Mo2GeC (P-4m2)

This crystal was modelled from SiC (F-43m) by replacing 50% of the C by Ge in an ordered pattern, then replacing Si by Mo.

Structure relaxed by PBE in the program GPAW. Relaxed separately: PBEsol (VASP).

Computing times, on virtual CPUs of a shared server
Method | k-points | One run
PBE (GPAW) | 10×10×7 | 61 s on 2 CPUs
PBEsol (VASP) | 10×10×7 | not given
SCAN (VASP) | 10×10×7 | not given
One run is the wall time to compute the 4-atom cell from scratch, at fixed geometry with those k-points, plus any analysis of its bands, orbitals and charges, which differs between methods.

The cell's proportions changed by 49% as it relaxed. A machine-learned potential finds that this structure, once disturbed, distorts and gains at least 339 meV per atom. The density of states is a broadened average over interpolated bands, and can be 20% or more from the value at the Fermi level itself. The formation energy's elemental references include diamond-cubic C. The Fermi velocity is from interpolated bands, which at times puts it 10 to 20% too low.

The crystal is tetragonal (P-4m2). Its primitive cell in JSON:
{"lattice_angstrom": [[2.1797, 0.0, -2.1797], [2.1797, 0.0, 2.1797], [0.0, -6.7864, 0.0]], "species": ["Ge", "C", "Mo", "Mo"], "fractional": [[0.0, 0.0, 0.0], [0.5, 0.5, 0.5], [0.0, 0.5, 0.324], [0.5, 0.0, 0.676]]}

Method | Formation energy (eV/atom) | Volume per atom (Å³) | Density of states at E_F (states/eV per atom) | Mean Fermi velocity (10⁵ m/s)
PBE | 0.502 | 16.12 | 0.63 | 3.7
PBEsol | 0.529 | 15.58 | 0.60 | 4.0

It has no band gap in PBE, and the states at the Fermi level are mainly Mo d. The machine-learned potential SevenNet-0 has no result, as it relaxes the crystal to another structure.

In PBE it is unstable against its elements.